Computed properties of GeGa2Te4 (I-4)

This crystal was derived from GeIn2Te4 (I-4) by replacing In by Sc, then replacing Sc by Ga.

Structure relaxed by PBEsol in the program GPAW. Relaxed separately: the hybrid HSE06 (VASP), the machine-learned potential PET-MAD-S 1.6 and MS1 (VASP).

Computing times, on virtual CPUs of a shared Intel Xeon server
Method | k-points | One run
PBEsol (GPAW) | 6×6×6 | 71 s on 2 CPUs
MS1 (VASP) | 6×6×6 | not given
B3PW91 (VASP) | 3×3×3 | not given
HSE06 (VASP) | 3×3×3 | not given
PET-MAD-S 1.6 | n/a | under 1 s on 1 CPU
One run is the wall time to compute the 7-atom cell from scratch, at fixed geometry with those k-points, plus any analysis of its bands, orbitals and charges, which differs between methods. Semilocal runs correct the energies, forces and stresses of B3PW91 (VASP) and HSE06 (VASP) for a coarse k-mesh, and a single run's time leaves them out.

A machine-learned potential finds that this structure, once disturbed, distorts and gains at least 15 meV per atom. Spin-orbit coupling is left out of the properties listed below, though the crystal holds Te. MS1 is a meta-GGA “made simple”, with one fitted parameter. MS1 typically makes a semiconductor's gap 0.6 eV too narrow. The HSE06 k-mesh is coarse, which can put its gap about 0.05 eV off.

The crystal is tetragonal (I-4). Its primitive cell in POSCAR format:
GeGa2Te4
1.0
-3.1559 3.1559 5.6658
3.1559 -3.1559 5.6658
3.1559 3.1559 -5.6658
Ge Ga Te
1 2 4
Direct
0.5 0.5 0
0 0 0
0.25 0.75 0.5
0.6375 0.1024 0.025
0.8976 0.9226 0.5351
0.0774 0.6124 0.975
0.3876 0.3625 0.4649

Ga has 4 Te at 2.63 to 2.65 Å; Ge has 4 Te at 2.89 Å.

Band gap (eV): PBEsol gives 0.11, HSE06 gives 0.77, MS1 gives 0.39
Formation energy (eV/atom): PBEsol gives −0.129, HSE06 gives −0.230, PET-MAD-S 1.6 gives −0.229, MS1 gives −0.151
Volume per atom (Å³): PBEsol gives 32.25, HSE06 gives 34.12, PET-MAD-S 1.6 gives 34.12, MS1 gives 34.07
Harmonic-mean electron mass (m_e): HSE06 gives 0.443
Harmonic-mean hole mass (m_e): HSE06 gives 0.41, MS1 gives 0.42

The hybrid B3PW91 in the program VASP disagrees on the band gap, giving 1.25 eV.

At 0 K, PBEsol finds it unstable against strain.